K3Na2I5 (Immm)

The starting structure is a calculated one, made by putting other elements into a structure from the Materials Project or the Crystallography Open Database and relaxing it with the learned potential PET-OMat.

How was it computed?
Structure relaxed by HSE06 in a DFT program. Also run on that structure: r2SCAN+SOC. Relaxed separately: r2SCAN.

Computing times, on virtual CPUs of a shared AMD EPYC server
Method | k-points | One run
HSE06 | 5×5×5 | 61 s on 8 CPUs
r2SCAN | 5×5×5 | 2 min on 1 CPU
r2SCAN+SOC | 5×5×5 | 60 s on 4 CPUs
HSE12s | 3×3×3 | 61 s on 2 CPUs
One run is the wall time to compute the 10-atom cell from scratch, at fixed geometry with those k-points, plus any analysis of its bands, orbitals and charges, which differs between methods. Semilocal runs correct the energies, forces and stresses of HSE12s for a coarse k-mesh, and a single run's time leaves them out.

The formation energy's elemental references include the I2 molecule.

Where are the atoms?
data_K3Na2I5
_symmetry_space_group_name_H-M 'Immm'
_symmetry_Int_Tables_number 71
_cell_length_a 4.806
_cell_length_b 6.969
_cell_length_c 24.488
_cell_angle_alpha 90
_cell_angle_beta 90
_cell_angle_gamma 90
loop_
_atom_site_label
_atom_site_fract_x
_atom_site_fract_y
_atom_site_fract_z
Na1 0 0 0.2025
K1 0 0 0
K2 0 0 0.394
I1 0 0.5 0
I2 0.5 0 0.1086
I3 0 0.5 0.2098

K has 6 I at 3.48 to 3.58 Å; Na has 6 I at 3.22 to 3.49 Å.

What does the calculation predict?
Property | HSE06 | r2SCAN | r2SCAN+SOC
Band gap (eV) | 4.66 | 4.40 | 4.05
Formation energy (eV/atom) | −1.592 | −1.723 | n/a
Volume per atom (Å³) | 41.01 | 40.27 | n/a
Harmonic-mean electron mass (m_e) | n/a | 0.320 | n/a
Harmonic-mean hole mass (m_e) | n/a | 1.30 | n/a

In HSE06 the gap is direct.

What is known of its stability?
At 0 K, PBEsol in a DFT program finds no imaginary vibration at the zone centre.